Relaxed structures: Co7Cu

One point defect at a time was put into Co7Cu: Co vacancy (next to 12 Co); Cu vacancy; Co-on-Cu antisite. The perfect cell has 32 atoms. Its lattice was held, and the atoms relaxed.

Co7Cu (Fm-3m), spin-polarized, relaxed in r2SCAN+rVV10:
{"group": "Fm-3m", "cell": {"a": 7.012}, "sites": [["Co", "4a", 0, 0, 0], ["Co", "24d", 0, 0.25, 0.25], ["Cu", "4b", 0, 0, 0.5]]}

A neutral Co vacancy (next to 12 Co) in Co7Cu (Fm-3m), 32-atom cell, spin-polarized, relaxed in r2SCAN:
{"group": "Pm-3m", "cell": {"a": 7.038}, "sites": [["Co", "3c", 0, 0.5, 0.5], ["Co", "12i", 0, 0.245, 0.245], ["Co", "12j", 0.249, 0.249, 0.5], ["Cu", "1b", 0.5, 0.5, 0.5], ["Cu", "3d", 0, 0, 0.5]]}

A neutral Co vacancy (next to 12 Co) in Co7Cu (Fm-3m), 32-atom cell, spin-polarized, relaxed in PBEsol:
{"group": "Pm-3m", "cell": {"a": 6.954}, "sites": [["Co", "3c", 0, 0.5, 0.5], ["Co", "12i", 0, 0.2457, 0.2457], ["Co", "12j", 0.2502, 0.2502, 0.5], ["Cu", "1b", 0.5, 0.5, 0.5], ["Cu", "3d", 0, 0, 0.5]]}

A neutral Co vacancy (next to 12 Co) in Co7Cu (Fm-3m), 32-atom cell, spin-polarized, relaxed in r2SCAN+rVV10:
{"group": "Pm-3m", "cell": {"a": 7.012}, "sites": [["Co", "3c", 0, 0.5, 0.5], ["Co", "12i", 0, 0.2449, 0.2449], ["Co", "12j", 0.2491, 0.2491, 0.5], ["Cu", "1b", 0.5, 0.5, 0.5], ["Cu", "3d", 0, 0, 0.5]]}

A neutral Cu vacancy in Co7Cu (Fm-3m), 32-atom cell, spin-polarized, relaxed in r2SCAN:
{"group": "Pm-3m", "cell": {"a": 7.038}, "sites": [["Co", "1a", 0, 0, 0], ["Co", "3c", 0, 0.5, 0.5], ["Co", "12i", 0, 0.2512, 0.2512], ["Co", "12j", 0.2545, 0.2545, 0.5], ["Cu", "3d", 0, 0, 0.5]]}

A neutral Cu vacancy in Co7Cu (Fm-3m), 32-atom cell, spin-polarized, relaxed in PBEsol:
{"group": "Pm-3m", "cell": {"a": 6.954}, "sites": [["Co", "1a", 0, 0, 0], ["Co", "3c", 0, 0.5, 0.5], ["Co", "12i", 0, 0.2503, 0.2503], ["Co", "12j", 0.2551, 0.2551, 0.5], ["Cu", "3d", 0, 0, 0.5]]}

A neutral Cu vacancy in Co7Cu (Fm-3m), 32-atom cell, spin-polarized, relaxed in r2SCAN+rVV10:
{"group": "Pm-3m", "cell": {"a": 7.012}, "sites": [["Co", "1a", 0, 0, 0], ["Co", "3c", 0, 0.5, 0.5], ["Co", "12i", 0, 0.2512, 0.2512], ["Co", "12j", 0.2546, 0.2546, 0.5], ["Cu", "3d", 0, 0, 0.5]]}

A neutral Co-on-Cu antisite in Co7Cu (Fm-3m), 32-atom cell, spin-polarized, relaxed in r2SCAN:
{"group": "Pm-3m", "cell": {"a": 7.038}, "sites": [["Co", "1a", 0, 0, 0], ["Co", "1b", 0.5, 0.5, 0.5], ["Co", "3c", 0, 0.5, 0.5], ["Co", "12i", 0, 0.2506, 0.2506], ["Co", "12j", 0.2515, 0.2515, 0.5], ["Cu", "3d", 0, 0, 0.5]]}

A neutral Co-on-Cu antisite in Co7Cu (Fm-3m), 32-atom cell, spin-polarized, relaxed in PBEsol:
{"group": "Pm-3m", "cell": {"a": 6.954}, "sites": [["Co", "1a", 0, 0, 0], ["Co", "1b", 0.5, 0.5, 0.5], ["Co", "3c", 0, 0.5, 0.5], ["Co", "12i", 0, 0.2499, 0.2499], ["Co", "12j", 0.2518, 0.2518, 0.5], ["Cu", "3d", 0, 0, 0.5]]}

A neutral Co-on-Cu antisite in Co7Cu (Fm-3m), 32-atom cell, spin-polarized, relaxed in r2SCAN+rVV10:
{"group": "Pm-3m", "cell": {"a": 7.012}, "sites": [["Co", "1a", 0, 0, 0], ["Co", "1b", 0.5, 0.5, 0.5], ["Co", "3c", 0, 0.5, 0.5], ["Co", "12i", 0, 0.2506, 0.2506], ["Co", "12j", 0.2515, 0.2515, 0.5], ["Cu", "3d", 0, 0, 0.5]]}
